Computed properties of Sn4S5Te2Se (Cm)

This crystal was modelled from Sn4S5Se3 (Cm; itself made from SnS2 by substitution) by replacing 66.7% of the Se by Te in an ordered pattern.

VASP relaxed the cell in PBEsol, with PBE PAW potentials (S, Se, Sn_d, Te), a 450 eV cutoff, Gaussian smearing of 0.1 eV. A copy was also relaxed with the machine-learned potential SevenNet-l3i5.

Computing times, on virtual CPUs of a shared server
Method | k-points | One run
PBEsol (VASP) | 5×5×5 | 4.8 min on 2 CPUs
SevenNet-l3i5 | n/a | under 1 s on 1 CPU
One run is the wall time to compute the 12-atom cell from scratch, at fixed geometry with those k-points, plus any analysis of its bands, orbitals and charges, which differs between methods.

The formation energy's elemental references include the S8 molecule.

The crystal is monoclinic (Cm). Its primitive cell in extended XYZ format, in Å:
12
Lattice="-3.5504 3.92 5.2714 -3.5504 -3.92 5.2714 7.4184 0 0.1381" pbc="T T T"
S 0.137 -1.81 4.086
S 1.96 0 6.633
S 0.137 1.81 4.086
S 3.832 1.807 4.015
S 3.832 -1.807 4.015
Te -1.923 0 6.884
Te 5.879 0 1.22
Se 1.893 0 1.347
Sn 1.975 0 4.048
Sn 0.214 1.935 6.681
Sn -1.724 0 3.985
Sn 0.214 -1.935 6.681

Property | Method and value
Formation energy (eV/atom) | PBEsol gives −0.311, SevenNet-l3i5 gives −0.270
Volume per atom (Å³) | PBEsol gives 25.87, SevenNet-l3i5 gives 27.70
Bulk modulus (GPa) | SevenNet-l3i5 gives 28

It has no band gap in PBEsol.

At 0 K, SevenNet-l3i5 finds no imaginary vibration at the zone centre. Its PBEsol energy of mixing from Sn4S5Se3 and Sn4S5Te3 in the Cm structure is +7 meV/atom.